Relaxed structures: Au5In

The crystal structure of Au5In was changed from R32 to P2/m or P4/mmm. The composition was held, and the atoms and the lattice relaxed within each structure's symmetry.

Au5In (R32), relaxed in PBEsol (our DFT code):
{"group": "R32", "cell": {"a": 5.023, "c": 14.482}, "sites": [["Au", "6c", 0, 0, 0.1684], ["Au", "9d", 0, 0.6693, 0], ["In", "3b", 0, 0, 0.5]]}

Au5In (R32), relaxed in rMS-RPBEl (VASP):
{"group": "R32", "cell": {"a": 5.029, "c": 14.577}, "sites": [["Au", "6c", 0, 0, 0.1686], ["Au", "9d", 0, 0.6694, 0], ["In", "3b", 0, 0, 0.5]]}

Au5In (R32), relaxed in HSE06 (our DFT code):
{"group": "R32", "cell": {"a": 5.12, "c": 14.321}, "sites": [["Au", "6c", 0, 0, 0.1675], ["Au", "9d", 0, 0.6681, 0], ["In", "3b", 0, 0, 0.5]]}

Au5In (R32), relaxed in AM05 (SIESTA):
{"group": "R32", "cell": {"a": 5.065, "c": 14.479}, "sites": [["Au", "6c", 0, 0, 0.1686], ["Au", "9d", 0, 0.6706, 0], ["In", "3b", 0, 0, 0.5]]}

Au5In (P2/m), relaxed in HSE06 (our DFT code):
{"group": "P2/m", "cell": {"a": 4.162, "b": 4.147, "c": 6.595, "beta": 107.13}, "sites": [["Au", "1a", 0, 0, 0], ["Au", "2m", 0.3299, 0, 0.6612], ["Au", "2n", 0.1651, 0.5, 0.3294], ["In", "1e", 0.5, 0.5, 0]]}

Au5In (P4/mmm), relaxed in rMS-RPBEl (VASP):
{"group": "P4/mmm", "cell": {"a": 3.562, "c": 8.533}, "sites": [["Au", "1a", 0, 0, 0], ["Au", "2g", 0, 0, 0.3307], ["Au", "2h", 0.5, 0.5, 0.1649], ["In", "1d", 0.5, 0.5, 0.5]]}

Au5In (P4/mmm), relaxed in HSE06 (our DFT code):
{"group": "P4/mmm", "cell": {"a": 3.637, "c": 8.427}, "sites": [["Au", "1a", 0, 0, 0], ["Au", "2g", 0, 0, 0.3321], ["Au", "2h", 0.5, 0.5, 0.1656], ["In", "1d", 0.5, 0.5, 0.5]]}

Au5In (P4/mmm), relaxed in AM05 (SIESTA):
{"group": "P4/mmm", "cell": {"a": 3.523, "c": 8.743}, "sites": [["Au", "1a", 0, 0, 0], ["Au", "2g", 0, 0, 0.329], ["Au", "2h", 0.5, 0.5, 0.1638], ["In", "1d", 0.5, 0.5, 0.5]]}
